Crystal record: CaAgSn2 (P4/nmm)

CaAgSn2 was derived from CaAgBi2 (P4/nmm) by replacing Bi by Sn.

How was it computed?
PBEsol: plane-wave DFT, gave the structure
HSE06: hybrid DFT, relaxed for itself
PET-MAD-S 1.6: machine-learned potential, relaxed for itself
r2SCAN: meta-GGA DFT, relaxed for itself

Computing times, on virtual CPUs of a shared AMD EPYC server
Method | k-points | One run
PBEsol | 9×9×4 | 41 s on 1 CPU
r2SCAN | 9×9×4 | 50 s on 1 CPU
HSE06 | 7×7×3 | 50 s on 4 CPUs
PET-MAD-S 1.6 | n/a | under 1 s on 1 CPU
One run is the wall time to compute the 8-atom cell from scratch, at fixed geometry with those k-points, plus any analysis of its bands, orbitals and charges, which differs between methods.

PBEsol: This metal's shear constants change too much with the k-mesh or smearing to give. HSE06 tends to make a metal's bands too wide and its moments too large, so a GGA is often nearer to measurement. The density of states is a broadened average over interpolated bands, and can be 20% or more from the value at the Fermi level itself.

Where are the atoms?
The crystal is tetragonal (P4/nmm). Its primitive cell in fractional coordinates:
a, b, c = 4.493, 4.493, 9.441 Å; α, β, γ = 90°, 90°, 90°
Ca 0.5 0 0.2358
Ca 0 0.5 0.7642
Ag 0 0 0
Ag 0.5 0.5 0
Sn 0 0 0.5
Sn 0.5 0.5 0.5
Sn 0.5 0 0.8094
Sn 0 0.5 0.1906

What is known of its stability?
At 0 K, PBEsol finds no imaginary vibration at the zone centre.

What does the calculation predict?
Formation energy (eV/atom): PBEsol gives −0.396, HSE06 gives −0.294, PET-MAD-S 1.6 gives −0.337, r2SCAN gives −0.323
Volume per atom (Å³): PBEsol gives 23.82, HSE06 gives 24.96, PET-MAD-S 1.6 gives 24.91, r2SCAN gives 24.82
Bulk modulus (GPa): PBEsol gives 51, HSE06 gives 46, PET-MAD-S 1.6 gives 44, r2SCAN gives 47
Density of states at E_F (states/eV per atom): PBEsol gives 0.48, HSE06 gives 0.46, r2SCAN gives 0.46
Highest phonon at Γ (cm⁻¹): PBEsol gives 200, HSE06 gives 193, PET-MAD-S 1.6 gives 189, r2SCAN gives 194

It has no band gap in PBEsol. It has none in HSE06 either.